Magnetic moments of Mg2Cr3CoO8 (C2/m)

The starting structure is that of Zn2Cr3FeO8 (R-3m), with Fe replaced by Co, and Zn replaced by Mg.

VASP relaxed the atoms and the lattice in PBE+U, with PBE PAW potentials (O, Mg, Cr_pv, Co), a 520 eV cutoff, Gaussian smearing of 0.05 eV, U = 3.7 eV on Cr d, U = 3.32 eV on Co d and 5×5×5 k-points along the computed cell's own vectors. r2SCAN was run once at that geometry, with no U, from the same starting spins. Its potential for Cr has the 3p shell in the core. The spins are collinear and spin–orbit coupling is left out, so no moment has an orbital part. An atom's moment is the part within a sphere round it, so the atoms' moments needn't add up to the cell's. In a test, such moments on V to Ni lay typically 0.2 to 0.4 μB from measured ordered moments. In a test, a search of spin orders like the one below ended with antiparallel spins for three in four known antiferromagnets, and with parallel ones for seven in eight ferromagnets.

Computing times, on virtual CPUs of a shared Intel Xeon server
Method | k-points | Work | Runs | Total CPU time
PBE+U (VASP) | 5×5×5 | 1 cell of 14 atoms, relaxed | 18 | 8.2 h
r2SCAN (VASP) | 5×5×5 | 1 cell of 14 atoms, fixed geometry | 1 | 38 min
A total includes any relaxation, mostly from another method's geometry, and further runs for band edges, spin states, other properties or references, whose cells and meshes can differ.

The relaxed crystal lies within 0.1 Å of the higher symmetry R-3m. In a test of crystals so near a higher symmetry, about one in twenty had stopped over 1 meV per atom short of its minimum. The PBE+U formation energy is against the pure elements, each relaxed by the same method but with no U on Cr or Co. It includes the fitted corrections of Wang et al. (2021) that the Materials Project uses: −0.687 eV for each O, −1.999 eV for each Cr and −1.638 eV for each Co. In a test on known compounds, such values lay typically 0.05 eV per atom from measured enthalpies, and over 0.18 in one case of ten. It doesn't show whether the crystal is stable against other compounds.

The crystal is monoclinic, C2/m (No. 12), with a = 10.236 Å, b = 5.971 Å, c = 5.922 Å, β = 125.2°. These and the sites are of the conventional cell, and the computed one has 14 atoms.

Element | Site | Position | Spin moment in PBE+U (μB) | Spin moment in r2SCAN (μB)
O | 4i | 0.2601, 0, 0.7369 | −0.01 | 0.00
O | 8j | 0.0083, 0.2756, 0.2648 | 0.00 | 0.00
O | 4i | 0.2652, 0, 0.2848 | −0.02 | 0.00
Mg | 4i | 0.1263, 0, 0.8731 | 0.00 | 0.00
Cr | 4f | 1/4, 1/4, 1/2 | 2.94 | 2.87
Cr | 2b | 0, 1/2, 0 | −2.91 | −2.84
Co | 2d | 0, 1/2, 1/2 | 0.03 | 0.04

Net spin moment of the 14-atom cell: PBE+U gives 3.00 μB, r2SCAN gives 3.00 μB
Formation energy: PBE+U gives −2.431 eV/atom
Volume: PBE+U gives 10.56 Å³ per atom

In PBE+U the state given has antiparallel spins that don't cancel, and a gap at the computed k-points. Its spins started with sizes of 4 μB on Cr. The crystal was first relaxed from a start with parallel spins, and two other patterns of signs were then tried at that geometry. The lower lay 7 meV per atom of Cr below the first state, so it was relaxed in its turn and is the one given. The first had parallel spins, with a net moment of 9.00 μB for this cell. So small a difference leaves the true order open. The same was done from high starting moments on Co, which ended 24 meV per atom higher, with up to 3.1 μB on Co. The relaxation kept the symmetry of the atoms and their starting spins. Any distortions of under 0.02 Å were then averaged out. The crystal started in the space group R-3m and ended in C2/m. That change may belong to this one state at 0 K, and need not be seen in a sample.